Relaxed structures: Ni2InBi

In Ni2InBi at 4 GPa, every Bi atom was replaced by Sn or Sb. Each began in the structure of Ni2InBi, and the atoms and the lattice relaxed at 4 GPa within its symmetry.

Ni2InBi (Pmm2), at 4 GPa, relaxed in PBEsol:
{"group": "Pmm2", "cell": {"a": 3.546, "b": 3.547, "c": 5.318}, "sites": [["Bi", "1d", 0.5, 0.5, 0.82], ["In", "1a", 0, 0, 0.1862], ["Ni", "1a", 0, 0, 0.6537], ["Ni", "1d", 0.5, 0.5, 0.3401]]}

Ni2InSn (P4mm), at 4 GPa, relaxed in PBEsol:
{"group": "P4mm", "cell": {"a": 3.422, "c": 5.298}, "sites": [["In", "1a", 0, 0, 0.1744], ["Ni", "1a", 0, 0, 0.6476], ["Ni", "1b", 0.5, 0.5, 0.3534], ["Sn", "1b", 0.5, 0.5, 0.8246]]}

Ni2InSb (Pmm2), at 4 GPa, relaxed in PBEsol (doubtful):
{"group": "Pmm2", "cell": {"a": 3.481, "b": 3.494, "c": 5.176}, "sites": [["In", "1a", 0, 0, 0.8221], ["Ni", "1a", 0, 0, 0.341], ["Ni", "1d", 0.5, 0.5, 0.6565], ["Sb", "1d", 0.5, 0.5, 0.1803]]}
